Relaxed structures: Pt3Ga

In Pt3Ga, every Ga atom was replaced by Al or Zn. Each began in the structure of Pt3Ga, and the atoms and the lattice relaxed within its symmetry.

Pt3Ga (I4/mcm), relaxed in PBEsol (VASP):
{"group": "I4/mcm", "cell": {"a": 5.472, "c": 7.876}, "sites": [["Ga", "4b", 0, 0.5, 0.25], ["Pt", "4a", 0, 0, 0.25], ["Pt", "8h", 0.2123, 0.2877, 0]]}

Pt3Al (I4/mcm), held on the lattice of Pt3Ga, relaxed in PBEsol (VASP):
{"group": "I4/mcm", "cell": {"a": 5.472, "c": 7.876}, "sites": [["Al", "4b", 0, 0.5, 0.25], ["Pt", "4a", 0, 0, 0.25], ["Pt", "8h", 0.2167, 0.2833, 0]]}
